Relaxed structures: PuPt3

In PuPt3, every Pt atom was replaced by Al, Ni, Rh or In. Each began in the structure of PuPt3, and the atoms and the lattice relaxed within its symmetry.

PuPt3 (Pm-3m), spin-polarized, relaxed in PBEsol (VASP):
{"group": "Pm-3m", "cell": {"a": 4.078}, "sites": [["Pt", "3c", 0, 0.5, 0.5], ["Pu", "1a", 0, 0, 0]]}

PuPt3 (Pm-3m), spin-polarized, relaxed in AM05 (VASP) (doubtful):
{"group": "Pm-3m", "cell": {"a": 4.081}, "sites": [["Pt", "3c", 0, 0.5, 0.5], ["Pu", "1a", 0, 0, 0]]}

PuPt3 (Pm-3m), spin-polarized, relaxed in HSE06 (our DFT code) (doubtful):
{"group": "Pm-3m", "cell": {"a": 4.121}, "sites": [["Pt", "3c", 0, 0.5, 0.5], ["Pu", "1a", 0, 0, 0]]}

PuPt3 (Pm-3m), spin-polarized, relaxed in HSE12s (our DFT code) (doubtful):
{"group": "Pm-3m", "cell": {"a": 4.119}, "sites": [["Pt", "3c", 0, 0.5, 0.5], ["Pu", "1a", 0, 0, 0]]}

PuAl3 (Pm-3m), spin-polarized, not the ground state, relaxed in r2SCAN-L (VASP):
{"group": "Pm-3m", "cell": {"a": 4.265}, "sites": [["Al", "3c", 0, 0.5, 0.5], ["Pu", "1a", 0, 0, 0]]}

PuAl3 (Pm-3m), spin-polarized, not the ground state, relaxed in HSE12s (our DFT code):
{"group": "Pm-3m", "cell": {"a": 4.254}, "sites": [["Al", "3c", 0, 0.5, 0.5], ["Pu", "1a", 0, 0, 0]]}

PuNi3 (Pm-3m), spin-polarized, relaxed in AM05 (VASP):
{"group": "Pm-3m", "cell": {"a": 3.772}, "sites": [["Ni", "3c", 0, 0.5, 0.5], ["Pu", "1a", 0, 0, 0]]}

PuNi3 (Pm-3m), spin-polarized, relaxed in r2SCAN (our DFT code):
{"group": "Pm-3m", "cell": {"a": 3.821}, "sites": [["Ni", "3c", 0, 0.5, 0.5], ["Pu", "1a", 0, 0, 0]]}

PuNi3 (Pm-3m), spin-polarized, relaxed in r2SCAN-L (VASP):
{"group": "Pm-3m", "cell": {"a": 3.849}, "sites": [["Ni", "3c", 0, 0.5, 0.5], ["Pu", "1a", 0, 0, 0]]}

PuNi3 (Pm-3m), spin-polarized, relaxed in HSE06 (our DFT code):
{"group": "Pm-3m", "cell": {"a": 3.83}, "sites": [["Ni", "3c", 0, 0.5, 0.5], ["Pu", "1a", 0, 0, 0]]}

PuNi3 (Pm-3m), spin-polarized, relaxed in HSE12s (our DFT code):
{"group": "Pm-3m", "cell": {"a": 3.838}, "sites": [["Ni", "3c", 0, 0.5, 0.5], ["Pu", "1a", 0, 0, 0]]}

PuRh3 (Pm-3m), relaxed in r2SCAN-L (VASP):
{"group": "Pm-3m", "cell": {"a": 3.999}, "sites": [["Pu", "1a", 0, 0, 0], ["Rh", "3c", 0, 0.5, 0.5]]}

PuRh3 (Pm-3m), relaxed in HSE12s (our DFT code):
{"group": "Pm-3m", "cell": {"a": 3.979}, "sites": [["Pu", "1a", 0, 0, 0], ["Rh", "3c", 0, 0.5, 0.5]]}

PuIn3 (Pm-3m), spin-polarized, not the ground state, relaxed in HSE12s (our DFT code):
{"group": "Pm-3m", "cell": {"a": 4.654}, "sites": [["In", "3c", 0, 0.5, 0.5], ["Pu", "1a", 0, 0, 0]]}
